Relaxed structures: YHfCu4

In YHfCu4, every Cu atom was replaced by Li, Zn or Au. Each began in the structure of YHfCu4, and the atoms and the lattice relaxed within its symmetry.

YHfCu4 (P4/mmm), relaxed in rev-vdW-DF2 (VASP):
{"group": "P4/mmm", "cell": {"a": 3.356, "c": 8.592}, "sites": [["Cu", "2g", 0, 0, 0.3357], ["Cu", "2h", 0.5, 0.5, 0.1928], ["Hf", "1d", 0.5, 0.5, 0.5], ["Y", "1a", 0, 0, 0]]}

YHfCu4 (P4/mmm), relaxed in WC (SIESTA):
{"group": "P4/mmm", "cell": {"a": 3.301, "c": 8.558}, "sites": [["Cu", "2g", 0, 0, 0.3333], ["Cu", "2h", 0.5, 0.5, 0.1937], ["Hf", "1d", 0.5, 0.5, 0.5], ["Y", "1a", 0, 0, 0]]}

YHfZn4 (P4/mmm), relaxed in PBEsol (our DFT code):
{"group": "P4/mmm", "cell": {"a": 3.064, "c": 11.026}, "sites": [["Hf", "1d", 0.5, 0.5, 0.5], ["Y", "1a", 0, 0, 0], ["Zn", "2g", 0, 0, 0.3285], ["Zn", "2h", 0.5, 0.5, 0.1939]]}

YHfZn4 (P4/mmm), relaxed in r2SCAN+SOC (our DFT code):
{"group": "P4/mmm", "cell": {"a": 3.091, "c": 11.086}, "sites": [["Hf", "1d", 0.5, 0.5, 0.5], ["Y", "1a", 0, 0, 0], ["Zn", "2g", 0, 0, 0.3289], ["Zn", "2h", 0.5, 0.5, 0.1949]]}

YHfZn4 (P4/mmm), relaxed in WC (SIESTA):
{"group": "P4/mmm", "cell": {"a": 3.031, "c": 11.016}, "sites": [["Hf", "1d", 0.5, 0.5, 0.5], ["Y", "1a", 0, 0, 0], ["Zn", "2g", 0, 0, 0.3268], ["Zn", "2h", 0.5, 0.5, 0.1945]]}

YHfAu4 (P4/mmm), relaxed in PBEsol (our DFT code):
{"group": "P4/mmm", "cell": {"a": 3.591, "c": 8.843}, "sites": [["Au", "2g", 0, 0, 0.3402], ["Au", "2h", 0.5, 0.5, 0.1761], ["Hf", "1d", 0.5, 0.5, 0.5], ["Y", "1a", 0, 0, 0]]}

YHfAu4 (P4/mmm), relaxed in rev-vdW-DF2 (VASP):
{"group": "P4/mmm", "cell": {"a": 3.615, "c": 8.901}, "sites": [["Au", "2g", 0, 0, 0.3409], ["Au", "2h", 0.5, 0.5, 0.1753], ["Hf", "1d", 0.5, 0.5, 0.5], ["Y", "1a", 0, 0, 0]]}

YHfAu4 (P4/mmm), relaxed in r2SCAN+SOC (our DFT code):
{"group": "P4/mmm", "cell": {"a": 3.616, "c": 8.881}, "sites": [["Au", "2g", 0, 0, 0.341], ["Au", "2h", 0.5, 0.5, 0.1764], ["Hf", "1d", 0.5, 0.5, 0.5], ["Y", "1a", 0, 0, 0]]}

YHfAu4 (P4/mmm), relaxed in WC (SIESTA):
{"group": "P4/mmm", "cell": {"a": 3.576, "c": 8.907}, "sites": [["Au", "2g", 0, 0, 0.3396], ["Au", "2h", 0.5, 0.5, 0.1749], ["Hf", "1d", 0.5, 0.5, 0.5], ["Y", "1a", 0, 0, 0]]}

YHfZn4 (P4/mmm), held on the lattice of YHfCu4, relaxed in r2SCAN (our DFT code):
{"group": "P4/mmm", "cell": {"a": 3.348, "c": 8.606}, "sites": [["Hf", "1d", 0.5, 0.5, 0.5], ["Y", "1a", 0, 0, 0], ["Zn", "2g", 0, 0, 0.3349], ["Zn", "2h", 0.5, 0.5, 0.1931]]}

YHfZn4 (P4/mmm), held on the lattice of YHfCu4, relaxed in PBEsol (our DFT code):
{"group": "P4/mmm", "cell": {"a": 3.319, "c": 8.564}, "sites": [["Hf", "1d", 0.5, 0.5, 0.5], ["Y", "1a", 0, 0, 0], ["Zn", "2g", 0, 0, 0.3334], ["Zn", "2h", 0.5, 0.5, 0.1911]]}

YHfZn4 (P4/mmm), held on the lattice of YHfCu4, relaxed in r2SCAN+SOC (our DFT code):
{"group": "P4/mmm", "cell": {"a": 3.348, "c": 8.603}, "sites": [["Hf", "1d", 0.5, 0.5, 0.5], ["Y", "1a", 0, 0, 0], ["Zn", "2g", 0, 0, 0.3353], ["Zn", "2h", 0.5, 0.5, 0.1932]]}

YHfZn4 (P4/mmm), held on the lattice of YHfCu4, relaxed in WC (SIESTA):
{"group": "P4/mmm", "cell": {"a": 3.301, "c": 8.557}, "sites": [["Hf", "1d", 0.5, 0.5, 0.5], ["Y", "1a", 0, 0, 0], ["Zn", "2g", 0, 0, 0.333], ["Zn", "2h", 0.5, 0.5, 0.1905]]}
